Trigonal MoTaNbC3 from first principles

MoTaNbC3 was built from TiTaNbC3 (P-3m1; itself made from TaC by substitution) by replacing Ti by Mo.

How was it computed?
Our DFT code relaxed the cell in r2SCAN, with our DFT code's soft PAW datasets, plane waves to 500 eV, Gaussian smearing of 0.1 eV. A copy was also relaxed with the hybrid HSE06 (our DFT code) and PBEsol (our DFT code).

Computing times, on virtual CPUs of a shared AMD EPYC server
Method | k-points | One run
r2SCAN (our DFT code) | 11×11×2 | 34 s on 1 CPU
PBEsol (our DFT code) | 11×11×2 | 22 s on 1 CPU
MS-B86bl (VASP) | 11×11×2 | not given
r2SCAN+rVV10 (our DFT code) | 11×11×2 | 30 s on 1 CPU
HSE06 (our DFT code) | 10×10×2 | 41 s on 4 CPUs
One run is the wall time to compute the 12-atom cell from scratch, at fixed geometry with those k-points, plus any analysis of its bands, orbitals and charges, which differs between methods.

A machine-learned potential finds that this structure, once disturbed, distorts and gains at least 10 meV per atom. The formation energy's elemental references include diamond-cubic C. HSE06 tends to make a metal's bands too wide and its moments too large, so a GGA is often nearer to measurement. The density of states is a broadened average over interpolated bands, and can be 20% or more from the value at the Fermi level itself.

Where are the atoms?
{"space_group": "P-3m1 (No. 164)", "abc_angstrom": [3.14, 3.14, 15.317], "angles": [90, 90, 120], "sites": [["C", "2d", 0.6667, 0.3333, 0.0839], ["C", "2c", 0, 0, 0.2537], ["C", "2d", 0.3333, 0.6667, 0.4179], ["Mo", "2d", 0.6667, 0.3333, 0.3345], ["Nb", "2d", 0.3333, 0.6667, 0.1695], ["Ta", "1a", 0, 0, 0], ["Ta", "1b", 0, 0, 0.5]]}

What does the calculation predict?
Formation energy (eV/atom): r2SCAN gives −0.447, HSE06 gives −0.418, PBEsol gives −0.416
Volume per atom (Å³): r2SCAN gives 10.90, HSE06 gives 10.71, PBEsol gives 10.70
Bulk modulus (GPa): HSE06 gives 350, PBEsol gives 340
Density of states within 0.4 eV of E_F (states/eV per atom): r2SCAN gives 0.41, HSE06 gives 0.34, PBEsol gives 0.42

It has no band gap in r2SCAN, and the states at the Fermi level are mainly Mo d, Nb d and C p. It has none in HSE06 either.

What is known of its stability?
At 0 K, PBEsol finds no imaginary vibration at the zone centre, though the machine-learned potential PET-OMat-S finds it unstable, with imaginary vibration at the zone centre (down to 44i cm⁻¹).